TlClBr2 (P1)

TlClBr2 was modelled from InClBr2 (P1) by replacing In by Tl.

How was it computed?
r2SCAN+D3(BJ): meta-GGA DFT, gave the structure
HSE06+D3(BJ): hybrid DFT, relaxed for itself
rVV10: plane-wave DFT, relaxed for itself

Computing times, on virtual CPUs of a shared Intel Xeon server
Method | k-points | One run
r2SCAN+D3(BJ) | 5×5×4 | 6.2 min on 2 CPUs
rVV10 | 5×5×4 | 3.3 min on 1 CPU
r2SCAN+D4+SOC | 5×5×4 | 5.7 min on 2 CPUs
DD-RSH-CAM+SOC | 3×3×3 | 13 min on 4 CPUs
HSE06+D3(BJ) | 3×3×3 | 4.1 min on 1 CPU
One run is the wall time to compute the 8-atom cell from scratch, at fixed geometry with those k-points, plus any analysis of its bands, orbitals and charges, which differs between methods. One run of DD-RSH-CAM+SOC leaves out the run for its permittivity. Semilocal runs correct the energies, forces and stresses of HSE06+D3(BJ) for a coarse k-mesh, and a single run's time leaves them out.

Spin-orbit coupling is left out of the properties listed below, though the crystal holds Tl. The formation energy's elemental references include the Br2 molecule. HSE06+D3(BJ): In tests on layered crystals, this functional made a layer's own lattice about 1% too small, and put the layers about 3% too close. The HSE06+D3(BJ) k-mesh is coarse, which can put its gap about 0.05 eV off.

Where are the atoms?
The crystal is triclinic (P1). Its primitive cell in POSCAR format:
TlClBr2
1.0
6.7412 0.006 -0.1931
-3.3646 5.9191 0.4561
-0.898 -2.3317 6.1727
Cl Br Tl
2 4 2
Direct
0.747 0.7662 0.2351
0.9438 0.6149 0.762
0.0879 0.4205 0.2517
0.2437 0.2529 0.7466
0.4076 0.0747 0.2579
0.5833 0.9058 0.7447
0.9999 0.9998 0.0012
0.3322 0.6659 0.9997

What does the calculation predict?
Method | Band gap (eV) | Formation energy (eV/atom) | Volume per atom (Å³) | Bulk modulus (GPa)
r2SCAN+D3(BJ) | 1.92 | −0.841 | 31.38 | n/a
HSE06+D3(BJ) | 2.65 | −0.778 | 30.01 | 15
rVV10 | 1.05 | −0.768 | 31.49 | 15

In r2SCAN+D3(BJ) the gap is indirect; the valence edge is mainly Br p; the conduction edge is mainly Tl s and Br p. The hybrid DD-RSH-CAM+SOC in a DFT program disagrees on the band gap, giving 3.43 eV.

What is known of its stability?
At 0 K, r2SCAN+D3(BJ) finds no imaginary vibration at the zone centre.